Relaxed structures: TaRu3Si2

Films of TaRu3Si2 were cut with (110) or (101) faces. Each has the bulk's composition, and bare surfaces. Indices refer to the conventional cell of the ordered crystal (P4/mmm). The in-plane lattice was held at the bulk's, and all atoms relaxed.

The (110) surface of TaRu3Si2 (P4/mmm), 8.2 Å film, relaxed in r2SCAN:
24
Lattice="9.4576 0 0 0 4.1265 0 0 0 19.1754" pbc="T T F"
Si 3.204 2.063 6.423
Si 6.254 2.063 6.423
Ta 0 2.063 6.457
Ru 1.768 0 6.562
Ru 4.729 0 6.595
Ru 7.69 0 6.562
Ta 0 0 8.543
Si 3.257 0 8.533
Si 6.201 0 8.533
Ru 1.816 2.063 8.561
Ru 4.729 2.063 8.603
Ru 7.642 2.063 8.561
Ru 1.816 0 10.615
Ru 4.729 0 10.573
Ru 7.642 0 10.615
Ta 0 2.063 10.633
Si 3.257 2.063 10.642
Si 6.201 2.063 10.642
Ru 1.768 2.063 12.614
Ru 4.729 2.063 12.58
Ru 7.69 2.063 12.614
Ta 0 0 12.718
Si 3.204 0 12.752
Si 6.254 0 12.752

The (110) surface of TaRu3Si2 (P4/mmm), 8.2 Å film, relaxed in PBEsol:
24
Lattice="9.4285 0 0 0 4.117 0 0 0 19.1754" pbc="T T F"
Si 3.196 2.059 6.422
Si 6.232 2.059 6.422
Ta 0 2.059 6.5
Ru 1.765 0 6.574
Ru 4.714 0 6.598
Ru 7.663 0 6.574
Si 3.246 0 8.536
Si 6.182 0 8.536
Ta 0 0 8.56
Ru 1.817 2.059 8.562
Ru 4.714 2.059 8.604
Ru 7.612 2.059 8.562
Ru 1.817 0 10.613
Ru 4.714 0 10.571
Ru 7.612 0 10.613
Ta 0 2.059 10.615
Si 3.246 2.059 10.639
Si 6.182 2.059 10.639
Ru 1.765 2.059 12.602
Ru 4.714 2.059 12.578
Ru 7.663 2.059 12.602
Ta 0 0 12.675
Si 3.196 0 12.754
Si 6.232 0 12.754

The (101) surface of TaRu3Si2 (P4/mmm), 11.1 Å film, relaxed in r2SCAN:
24
Lattice="9.8975 0 0 0 2.9179 0 0 0 23.2433" pbc="T T F"
Si 5.955 0 6.686
Ru 1.278 1.459 6.696
Ta 9.232 0 7.3
Ru 4.24 1.459 7.561
Si 2.303 0 8.323
Ru 7.095 1.459 8.257
Si 5.154 0 9.235
Ru 0.336 1.459 9.321
Ru 3.085 1.459 10.209
Ta 8.186 0 10.29
Ru 5.881 1.459 11.021
Si 1.376 0 11.164
Si 4.215 0 12.079
Ru 9.607 1.459 12.223
Ta 7.302 0 12.953
Ru 2.506 1.459 13.034
Ru 5.254 1.459 13.923
Si 0.437 0 14.008
Si 3.287 0 14.92
Ru 8.393 1.459 14.986
Ru 1.35 1.459 15.683
Ta 6.257 0 15.943
Ru 4.312 1.459 16.548
Si 9.533 0 16.558

The (101) surface of TaRu3Si2 (P4/mmm), 11.1 Å film, relaxed in PBEsol:
24
Lattice="9.8677 0 0 0 2.9112 0 0 0 23.2433" pbc="T T F"
Si 5.941 0 6.686
Ru 1.256 1.456 6.718
Ta 9.176 0 7.33
Ru 4.217 1.456 7.559
Si 2.294 0 8.328
Ru 7.051 1.456 8.278
Si 5.124 0 9.244
Ru 0.336 1.456 9.332
Ru 3.078 1.456 10.21
Ta 8.161 0 10.296
Ru 5.865 1.456 11.025
Si 1.367 0 11.163
Si 4.207 0 12.08
Ru 9.576 1.456 12.218
Ta 7.281 0 12.947
Ru 2.495 1.456 13.033
Ru 5.238 1.456 13.911
Si 0.45 0 13.999
Si 3.279 0 14.915
Ru 8.39 1.456 14.965
Ru 1.357 1.456 15.684
Ta 6.266 0 15.913
Ru 4.318 1.456 16.525
Si 9.501 0 16.557
